Relaxed structures: LaYCuS4

Hydrostatic pressure was applied to LaYCuS4. The atoms and the lattice relaxed at each pressure.

LaYCuS4 (I4mm), at 5 GPa, relaxed in PBEsol (GPAW):
{"group": "I4mm", "cell": {"a": 4.169, "c": 15.133}, "sites": [["Cu", "2a", 0, 0, 0.9635], ["La", "2a", 0, 0, 0.37], ["S", "2a", 0, 0, 0.1848], ["S", "2a", 0, 0, 0.8149], ["S", "4b", 0, 0.5, 0.0141], ["Y", "2a", 0, 0, 0.6387]]}

LaYCuS4 (I4mm), at 10 GPa, relaxed in PBEsol (GPAW):
{"group": "I4mm", "cell": {"a": 4.101, "c": 14.994}, "sites": [["Cu", "2a", 0, 0, 0.962], ["La", "2a", 0, 0, 0.37], ["S", "2a", 0, 0, 0.1844], ["S", "2a", 0, 0, 0.8144], ["S", "4b", 0, 0.5, 0.015], ["Y", "2a", 0, 0, 0.6393]]}

LaYCuS4 (I4mm), at 15 GPa, relaxed in PBEsol (GPAW):
{"group": "I4mm", "cell": {"a": 4.04, "c": 14.892}, "sites": [["Cu", "2a", 0, 0, 0.9605], ["La", "2a", 0, 0, 0.3698], ["S", "2a", 0, 0, 0.1841], ["S", "2a", 0, 0, 0.8139], ["S", "4b", 0, 0.5, 0.0158], ["Y", "2a", 0, 0, 0.6401]]}

LaYCuS4 (I4mm), at 20 GPa, relaxed in PBEsol (GPAW):
{"group": "I4mm", "cell": {"a": 3.972, "c": 14.876}, "sites": [["Cu", "2a", 0, 0, 0.9585], ["La", "2a", 0, 0, 0.3685], ["S", "2a", 0, 0, 0.1839], ["S", "2a", 0, 0, 0.8135], ["S", "4b", 0, 0.5, 0.0171], ["Y", "2a", 0, 0, 0.6415]]}
